Relaxed structures: MgO

One point defect at a time was put into MgO: O vacancy; Mg vacancy; Cu interstitial. The perfect cell has 36 atoms. Its lattice was held, and the atoms relaxed.

A neutral O vacancy in MgO (P63mc), 36-atom cell, relaxed in r2SCAN (VASP):
{"group": "R3m", "cell": {"a": 9.854, "c": 15.065}, "sites": [["Mg", "3a", 0, 0, 0.0576], ["Mg", "3a", 0, 0, 0.3909], ["Mg", "3a", 0, 0, 0.7273], ["Mg", "9b", 0.2212, 0.1106, 0.558], ["Mg", "9b", 0.2218, 0.4435, 0.5588], ["Mg", "9b", 0.2218, 0.1109, 0.2241], ["Mg", "18c", 0.0003, 0.3335, 0.3912], ["O", "3a", 0, 0, 0.2593], ["O", "3a", 0, 0, 0.9259], ["O", "9b", 0.2221, 0.4441, 0.4271], ["O", "9b", 0.2221, 0.4442, 0.0929], ["O", "9b", 0.2222, 0.1111, 0.0924], ["O", "18c", 0.0002, 0.3327, 0.2596]]}

A neutral Cu interstitial in MgO (P63mc), 36-atom cell, relaxed in r2SCAN (VASP):
{"group": "R3m", "cell": {"a": 9.854, "c": 15.065}, "sites": [["Cu", "3a", 0, 0, 0.9152], ["Mg", "9b", 0.1032, 0.5516, 0.6778], ["Mg", "9b", 0.1103, 0.2206, 0.334], ["Mg", "9b", 0.1109, 0.5555, 0.3356], ["Mg", "9b", 0.2153, 0.4306, 0.4967], ["Mg", "9b", 0.2202, 0.1101, 0.504], ["Mg", "9b", 0.2213, 0.1107, 0.1708], ["O", "9b", 0.109, 0.5545, 0.5388], ["O", "9b", 0.1094, 0.2189, 0.5385], ["O", "9b", 0.1104, 0.5552, 0.8695], ["O", "9b", 0.2168, 0.1084, 0.3724], ["O", "9b", 0.2211, 0.4422, 0.7071], ["O", "9b", 0.2212, 0.4424, 0.3681]]}

A neutral Cu interstitial in MgO (P63mc), 36-atom cell, relaxed in PBEsol (VASP):
{"group": "R3m", "cell": {"a": 9.904, "c": 15.042}, "sites": [["Cu", "3a", 0, 0, 0.5816], ["Mg", "9b", 0.1035, 0.5518, 0.3458], ["Mg", "9b", 0.1104, 0.2208, 0.0005], ["Mg", "9b", 0.1109, 0.5555, 0.0025], ["Mg", "9b", 0.215, 0.43, 0.1635], ["Mg", "9b", 0.2198, 0.1099, 0.1706], ["Mg", "9b", 0.2221, 0.4443, 0.505], ["O", "9b", 0.1093, 0.2185, 0.2048], ["O", "9b", 0.11, 0.555, 0.5352], ["O", "9b", 0.1108, 0.5554, 0.2059], ["O", "9b", 0.2165, 0.1083, 0.0381], ["O", "9b", 0.221, 0.442, 0.3737], ["O", "9b", 0.2212, 0.4424, 0.0342]]}
